Tetragonal ZrMnRh2 from first principles

This crystal was derived from ScMnRh2 (P4/mmm) by replacing Sc by Ti, then replacing Ti by Zr.

Method
GPAW relaxed the cell in PBEsol, with GPAW's PBE PAW data sets, plane waves to 550 eV, Gaussian smearing of 0.1 eV. That geometry also served for r2SCAN (VASP). A copy was also relaxed with the machine-learned potential PET-OMat-S.

Computing times, on virtual CPUs of a shared AMD EPYC server
Method | k-points | One run
PBEsol (GPAW) | 11×10×5 | 5.9 min on 8 CPUs
r2SCAN (VASP) | 11×10×5 | not given
PET-OMat-S | n/a | under 1 s on 1 CPU
PBEsol+DMFT (w2dynamics) | 12×10×10 | not given
One run is the wall time to compute the 8-atom cell from scratch, at fixed geometry with those k-points, plus any analysis of its bands, orbitals and charges, which differs between methods. DMFT's k-points and times are for primitive cells, which can have fewer atoms, and one run covers its bands and all the iterations of its loop.

The formation energy's elemental references include antiferromagnetic fcc Mn. The density of states is a broadened average over interpolated bands, and can be 20% or more from the value at the Fermi level itself. Bulk ZrMnRh2 was computed with one antiparallel order, which can lower its symmetry. At its relaxed geometry under PBEsol, the parallel order ends about 75 meV per magnetic atom higher, and no other order was tried.

Structure
The crystal is tetragonal (P4/mmm). Its 8-atom cell in extended XYZ format, in Å:
8
Lattice="0 0 3.5474 4.1419 0 0 0 8.2851 0" pbc="T T T"
Zr 0 0 0
Zr 0 4.143 0
Mn 2.071 2.071 0
Mn 2.071 6.214 0
Rh 0 2.071 1.774
Rh 2.071 0 1.774
Rh 0 6.214 1.774
Rh 2.071 4.143 1.774

Stability
At 0 K, PET-OMat-S finds no imaginary vibration in a supercell of 64 atoms.

Properties
Formation energy (eV/atom): PBEsol gives −0.551, PET-OMat-S gives −0.600
Volume per atom (Å³): PBEsol gives 15.22, PET-OMat-S gives 15.94
Bulk modulus (GPa): PET-OMat-S gives 162
Density of states within 0.4 eV of E_F (states/eV per atom): PBEsol gives 0.56, r2SCAN gives 0.32

It has no band gap in PBEsol, and the states at the Fermi level are mainly Rh d and Mn d. Dynamical mean-field theory (PBEsol+DMFT in w2dynamics; U = 6 eV and J = 0.76 eV on Mn d; U = 4.5 eV and J = 0.67 eV on Rh d) describes the paramagnet at 600 K. Such results depend on U and J. The paramagnet is a bad metal, in which d electrons of Mn scatter too strongly to form quasiparticles, so it has no mass enhancement. It has unscreened d moments of up to 3.8 μB.